Orthorhombic CrIrCo2 from first principles

The starting structure is a calculated one from the Open Quantum Materials Database.

How was it computed?
We optimised the atoms and lattice with plane-wave PBEsol in our DFT code, keeping the symmetry. We then ran N12 (VASP) on the result. For comparison we relaxed it with the machine-learned potential PET-OMat-S.

Computing times, on virtual CPUs of a shared AMD EPYC server
Method | k-points | One run
PBEsol (our DFT code) | 8×8×9 | 1.7 min on 1 CPU
N12 (VASP) | 8×8×9 | not given
r2SCAN (VASP) | 8×8×9 | not given
PET-OMat-S | n/a | under 1 s on 1 CPU
PBEsol+DMFT (w2dynamics) | 8×8×8 | not given
One run is the wall time to compute the 8-atom cell from scratch, at fixed geometry with those k-points, plus any analysis of its bands, orbitals and charges, which differs between methods. DMFT's k-points and times are for primitive cells, which can have fewer atoms, and one run covers its bands and all the iterations of its loop.

N12 is a nonseparable gradient functional of the Minnesota family, fitted to molecules and solids. The density of states is a broadened average over interpolated bands, and can be 20% or more from the value at the Fermi level itself. The spins were started parallel, and another order may lie lower.

What does the calculation predict?
Property | PBEsol | PET-OMat-S | N12
Formation energy (eV/atom) | −0.133 | −0.101 | n/a
Spin moment per atom (μB) | 0.14 | n/a | 0.15
Volume per atom (Å³) | 11.23 | 11.64 | n/a
Bulk modulus (GPa) | 295 | 225 | n/a
Density of states at E_F (states/eV per atom) | 0.99 | n/a | 1.07
Shear modulus (GPa) | 157 | 120 | n/a
Debye temperature from elasticity (K) | 508 | 447 | n/a
Highest phonon at Γ (cm⁻¹) | 292 | 273 | n/a

It has no band gap in PBEsol, and the states at the Fermi level are mainly Co d and Cr d. The hybrid HSE06 in our DFT code has no result, as its electronic state failed the program's own checks. The hybrid HSE03 in our DFT code has no result, as its electronic state failed the program's own checks. Dynamical mean-field theory (PBEsol+DMFT in w2dynamics; U = 7.3 eV and J = 0.88 eV on Co d; U = 4.5 eV and J = 0.7 eV on Cr d) describes the paramagnet at 600 K. Such results depend on U and J. The paramagnet is a Fermi liquid. It has a mass enhancement of 1.5 and no large unscreened d moment.

What is known of its stability?
At 0 K, PBEsol finds no imaginary vibration at the zone centre.

Where are the atoms?
The crystal is orthorhombic (Cmcm). Its primitive cell in extended XYZ format, in Å:
8
Lattice="2.5503 -4.3875 0 2.5503 4.3875 0 0 0 4.0162" pbc="T T T"
Cr 2.55 -2.967 3.012
Cr 2.55 2.967 1.004
Co 1.228 -0.695 3.012
Co 3.872 0.695 1.004
Co 1.228 0.695 1.004
Co 3.872 -0.695 3.012
Ir 2.55 1.453 3.012
Ir 2.55 -1.453 1.004